Relaxed structures: Sr2TiRuO6

Biaxial strain was applied to Sr2TiRuO6 in the (100) plane. Positive strain is tensile. The atoms and the rest of the lattice relaxed, so that the only stress is the imposed one.

Sr2TiRuO6 (P4/mmm), -2.4% biaxial strain in the (100) plane, spin-polarized, relaxed in r2SCAN (VASP):
{"group": "Pmmm", "cell": {"a": 3.828, "b": 3.976, "c": 7.679}, "sites": [["O", "1b", 0.5, 0, 0], ["O", "1d", 0.5, 0, 0.5], ["O", "1e", 0, 0.5, 0], ["O", "1g", 0, 0.5, 0.5], ["O", "2t", 0.5, 0.5, 0.2465], ["Ru", "1h", 0.5, 0.5, 0.5], ["Sr", "2q", 0, 0, 0.2466], ["Ti", "1f", 0.5, 0.5, 0]]}

Sr2TiRuO6 (P4/mmm), -2.4% biaxial strain in the (100) plane, spin-polarized, relaxed in PBEsol (VASP) (doubtful):
{"group": "Pmmm", "cell": {"a": 3.791, "b": 3.963, "c": 7.653}, "sites": [["O", "1b", 0.5, 0, 0], ["O", "1d", 0.5, 0, 0.5], ["O", "1e", 0, 0.5, 0], ["O", "1g", 0, 0.5, 0.5], ["O", "2t", 0.5, 0.5, 0.2464], ["Ru", "1h", 0.5, 0.5, 0.5], ["Sr", "2q", 0, 0, 0.2459], ["Ti", "1f", 0.5, 0.5, 0]]}

Sr2TiRuO6 (P4/mmm), -1.2% biaxial strain in the (100) plane, spin-polarized, relaxed in r2SCAN (VASP):
{"group": "Pmmm", "cell": {"a": 3.875, "b": 3.948, "c": 7.773}, "sites": [["O", "1b", 0.5, 0, 0], ["O", "1d", 0.5, 0, 0.5], ["O", "1e", 0, 0.5, 0], ["O", "1g", 0, 0.5, 0.5], ["O", "2t", 0.5, 0.5, 0.2466], ["Ru", "1h", 0.5, 0.5, 0.5], ["Sr", "2q", 0, 0, 0.2467], ["Ti", "1f", 0.5, 0.5, 0]]}

Sr2TiRuO6 (P4/mmm), -1.2% biaxial strain in the (100) plane, spin-polarized, relaxed in PBEsol (VASP) (doubtful):
{"group": "Pmmm", "cell": {"a": 3.837, "b": 3.92, "c": 7.747}, "sites": [["O", "1b", 0.5, 0, 0], ["O", "1d", 0.5, 0, 0.5], ["O", "1e", 0, 0.5, 0], ["O", "1g", 0, 0.5, 0.5], ["O", "2t", 0.5, 0.5, 0.2464], ["Ru", "1h", 0.5, 0.5, 0.5], ["Sr", "2q", 0, 0, 0.2457], ["Ti", "1f", 0.5, 0.5, 0]]}

Sr2TiRuO6 (P4/mmm), +2.4% biaxial strain in the (100) plane, other dimensions held, spin-polarized, relaxed in r2SCAN (VASP):
{"group": "Pmmm", "cell": {"a": 3.922, "b": 4.016, "c": 8.056}, "sites": [["O", "1b", 0.5, 0, 0], ["O", "1d", 0.5, 0, 0.5], ["O", "1e", 0, 0.5, 0], ["O", "1g", 0, 0.5, 0.5], ["O", "2t", 0.5, 0.5, 0.2465], ["Ru", "1h", 0.5, 0.5, 0.5], ["Sr", "2q", 0, 0, 0.2469], ["Ti", "1f", 0.5, 0.5, 0]]}

Sr2TiRuO6 (P4/mmm), +2.4% biaxial strain in the (100) plane, other dimensions held, spin-polarized, relaxed in PBEsol (VASP) (doubtful):
{"group": "Pmmm", "cell": {"a": 3.884, "b": 3.977, "c": 8.029}, "sites": [["O", "1b", 0.5, 0, 0], ["O", "1d", 0.5, 0, 0.5], ["O", "1e", 0, 0.5, 0], ["O", "1g", 0, 0.5, 0.5], ["O", "2t", 0.5, 0.5, 0.2464], ["Ru", "1h", 0.5, 0.5, 0.5], ["Sr", "2q", 0, 0, 0.2455], ["Ti", "1f", 0.5, 0.5, 0]]}
